Computed properties of MnFeOS (Pm)

The starting structure is that of FeO (Fm-3m), with 1/2 of the O replaced by S and 1/2 of the Fe replaced by Mn in one ordered arrangement.

Method
PBE: plane-wave DFT (VASP), gave the structure
MACE-MPA-0: machine-learned potential, relaxed for itself

Computing times, on virtual CPUs of a shared server
Method | k-points | One run
PBE (VASP) | 12×6×7 | 3.3 min on 12 CPUs
MACE-MPA-0 | n/a | under 1 s on 1 CPU
One run is the wall time to compute the 8-atom cell from scratch, at fixed geometry with those k-points, plus any analysis of its bands, orbitals and charges, which differs between methods.

To within 0.02 Å, the relaxed crystal has the higher symmetry Cm. In a test of crystals so near a higher symmetry, about one in twenty had stopped over 1 meV per atom short of its minimum. The formation energy's elemental references include antiferromagnetic fcc Mn and the S8 molecule. Bulk MnFeOS was computed with one antiparallel order, which can lower its symmetry. At its relaxed geometry under PBE, the parallel order ends about 255 meV per magnetic atom higher, and no other order was tried.

Structure
Monoclinic, Pm (No. 6), with a = 5.753 Å, b = 3.272 Å, c = 6.083 Å, β = 93.9°
O 1a (0.688, 0, 0.109), 1b (0.688, 1/2, 0.609)
S 1a (0.215, 0, 0.839), 1b (0.214, 1/2, 0.339)
Mn 1b (0.572, 1/2, 0.910), 1a (0.572, 0, 0.410)
Fe 1a (0.026, 0, 0.142), 1b (0.026, 1/2, 0.643)

Mn has 3 O at 1.99 to 2.12 Å; Fe has 1 O at 1.94 and 3 S at 2.20 to 2.26 Å.

Properties
Method | Formation energy (eV/atom) | Volume per atom (Å³) | Bulk modulus (GPa)
PBE | −0.774 | 14.28 | n/a
MACE-MPA-0 | n/a | 16.60 | 81

It has no band gap in PBE.

Stability
At 0 K, MACE-MPA-0 finds no imaginary vibration in a supercell of 64 atoms.